Monoclinic BaTeF6 from first principles

This crystal was modelled from BaSF6 (C2) by replacing S by Te.

How was it computed?
We optimised the atoms and lattice with plane-wave PBEsol in GPAW, keeping the symmetry. We then ran the hybrid HSE06 (VASP) and r2SCAN (GPAW) on the result.

Computing times, on virtual CPUs of a shared Intel Xeon server
Method | k-points | One run
PBEsol (GPAW) | 6×6×5 | 2.1 min on 2 CPUs
r2SCAN (GPAW) | 6×6×5 | 2.3 min on 8 CPUs
HSE06 (VASP) | 3×3×3 | not given
HSE12s (VASP) | 3×3×3 | not given
HSE06+BSE (VASP) | 5×5×4 | not given
One run is the wall time to compute the 8-atom cell from scratch, at fixed geometry with those k-points, plus any analysis of its bands, orbitals and charges, which differs between methods. The time of a method with +BSE in its name includes its semilocal bands and screening, but not the run whose gap it borrows.

Spin-orbit coupling is left out of the properties listed below, though the crystal holds Te. Optical values are for the mean permittivity over polarisations, from direct transitions, broadened by 0.1 eV or more, and lack excitons, local fields and phonons. They have a k-mesh of their own (10×10×8), which can leave them a few per cent off. For HSE06 they come from the transitions of PBEsol, all moved by the difference between the direct gaps, which can jump by a few tenths of an eV where that gap changes its k-point or its bands. The onset of absorption is not the band gap. In tests on known crystals, it was typically 23% too low in PBEsol and 8% too low in r2SCAN, but 9% too high with the hybrid HSE06. In tests on transparent crystals, the index at 589 nm was typically 11% too high in PBEsol and 6% too high in r2SCAN, and 3 or 4% off with the hybrid HSE06.

Where are the atoms?
The crystal is monoclinic (C2). Its primitive cell in POSCAR format:
BaTeF6
1.0
3.5444 -3.2356 0.0776
3.5444 3.2356 0.0776
-2.2206 0 5.8037
F Te Ba
6 1 1
Direct
0.7114 0.3823 0.7214
0.6177 0.2886 0.2786
0.4332 0.8545 0.8459
0.1455 0.5668 0.1541
0.2264 0.2026 0.4627
0.7974 0.7736 0.5373
0.4423 0.5577 0.5
0.9724 0.0276 0

Ba has 8 F at 2.61 to 2.77 Å; Te has 6 F at 1.94 to 2.27 Å.

What does the calculation predict?
Property | Method and value
Band gap (eV) | PBEsol gives 4.52, HSE06 gives 5.96, r2SCAN gives 4.97
Formation energy (eV/atom) | PBEsol gives −2.816
Volume per atom (Å³) | PBEsol gives 16.78
Onset of strong absorption (10 per μm), in eV | PBEsol gives 4.61, HSE06 gives 6.02
Reflectance at 589 nm (%) | PBEsol gives 7.1, HSE06 gives 5.8
Refractive index at 589 nm | PBEsol gives 1.73, HSE06 gives 1.64

In PBEsol the gap is indirect; the valence edge is mainly F p and Te s; the conduction edge is mainly Te p and F p. VdW-DF3-opt2 in the program Quantum ESPRESSO has no result, as it relaxes the parent to another structure. Local-orbital LDA in the program SIESTA has no result, as it relaxes the parent to another structure. Excitons were added by the Bethe-Salpeter equation (HSE06+BSE, in VASP), on PBEsol bands moved rigidly to the gap of HSE06. In tests, such excitons' binding energies lay up to 35% above those of published calculations. The ions are held still. In a polar crystal their screening weakens the real binding, at times severalfold if it is well under 1 eV. The equation's k-mesh and limited bands can put its refractive index 5% off, or 10% near the absorption edge. HSE06's gap is often 1 to 3 eV too narrow in a wide-gap crystal, and about 1 eV in a thin film, which puts the excitons too low by as much, and an index up to 15% too high. In HSE06+BSE, the lowest direct exciton's binding energy is 1.78 eV, the lowest bright exciton's energy is 4.26 eV, the onset of strong absorption is 4.12 eV and the mean refractive index at 589 nm is 1.74. The binding energy counts from the smallest direct gap, and that exciton is bright.